Computed properties of V2Ga3Si (Fdd2)

V2Ga3Si was derived from VSn2 (Fddd) by replacing Sn by Ga, then replacing 25% of the Ga by Si in an ordered pattern.

VASP relaxed the cell in r2SCAN, with PBE PAW potentials (Si, V_sv, Ga_d), a 500 eV cutoff, Gaussian smearing of 0.1 eV. A copy was also relaxed with PBEsol (GPAW) and the machine-learned potential MACE-MPA-0.

Computing times, on virtual CPUs of a shared Intel Xeon server
Method | k-points | One run
r2SCAN (VASP) | 7×7×7 | not given
r2SCAN (GPAW) | 7×7×7 | 12 min on 8 CPUs
PBEsol (GPAW) | 7×7×7 | 2.9 min on 8 CPUs
MACE-MPA-0 | n/a | under 1 s on 1 CPU
One run is the wall time to compute the 12-atom cell from scratch, at fixed geometry with those k-points, plus any analysis of its bands, orbitals and charges, which differs between methods.

The density of states is a broadened average over interpolated bands, and can be 20% or more from the value at the Fermi level itself.

Method | Formation energy (eV/atom) | Volume per atom (Å³) | Bulk modulus (GPa) | Density of states within 0.4 eV of E_F (states/eV per atom)
r2SCAN | −0.097 | 16.21 | n/a | 0.61
PBEsol | −0.131 | 15.79 | n/a | 0.71
MACE-MPA-0 | −0.119 | 16.42 | 74 | n/a

It has no band gap in r2SCAN, and the states at the Fermi level are mainly V d.

At 0 K, MACE-MPA-0 finds no imaginary vibration in a supercell of 48 atoms. Its r2SCAN energy of mixing from VGa2 and VSi2 in the Fddd structure is −10 meV/atom.

data_V2Ga3Si
_symmetry_space_group_name_H-M 'Fdd2'
_symmetry_Int_Tables_number 43
_cell_length_a 5.13
_cell_length_b 17.016
_cell_length_c 8.911
_cell_angle_alpha 90
_cell_angle_beta 90
_cell_angle_gamma 90
loop_
_atom_site_label
_atom_site_fract_x
_atom_site_fract_y
_atom_site_fract_z
V1 0.2169 0.1203 0.0015
Si1 0 0 0.9056
Ga1 0 0 0.5886
Ga2 0.2197 0.1438 0.5015